NbZrGe2O8 (P-42m)

This crystal was modelled from HfZrTi2O8 (P-42m; itself made from HfO2 by substitution) by replacing Ti by Ge, then replacing Hf by Nb.

The geometry is from r2SCAN (VASP, 520 eV cutoff) under symmetry constraints. Values from the machine-learned potential MACE-MPA-0 follow a separate relaxation.

Computing times, on virtual CPUs of a shared AMD EPYC server
Method | k-points | One run
r2SCAN (VASP) | 7×7×6 | not given
r2SCAN (GPAW) | 7×7×6 | 4.4 min on 8 CPUs
revTPSS (VASP) | 7×7×6 | not given
TASK (VASP) | 7×7×6 | not given
HSE06 (VASP) | 8×8×6 | not given
MACE-MPA-0 | n/a | under 1 s on 1 CPU
One run is the wall time to compute the 12-atom cell from scratch, at fixed geometry with those k-points, plus any analysis of its bands, orbitals and charges, which differs between methods. HSE06 (VASP) takes its exact exchange from every second k-point along each axis.

A machine-learned potential finds that this structure, once disturbed, distorts and gains at least 91 meV per atom. The density of states is a broadened average over interpolated bands, and can be 20% or more from the value at the Fermi level itself.

{"space_group": "P-42m (No. 111)", "abc_angstrom": [4.912, 4.912, 5.354], "angles": [90, 90, 90], "sites": [["O", "4n", 0.258, 0.258, 0.6626], ["O", "4n", 0.2383, 0.2383, 0.1679], ["Ge", "2f", 0, 0.5, 0.5], ["Zr", "1d", 0.5, 0.5, 0], ["Nb", "1a", 0, 0, 0]]}

Property | r2SCAN | MACE-MPA-0
Formation energy (eV/atom) | −2.366 | −2.304
Volume per atom (Å³) | 10.76 | 10.95
Density of states within 0.4 eV of E_F (states/eV per atom) | 0.14 | n/a

It has no band gap in r2SCAN, and the states at the Fermi level are mainly O p and Ge s. It has none in HSE06 either.

At 0 K, MACE-MPA-0 finds it unstable, with imaginary vibration at the zone centre (down to 189i cm⁻¹).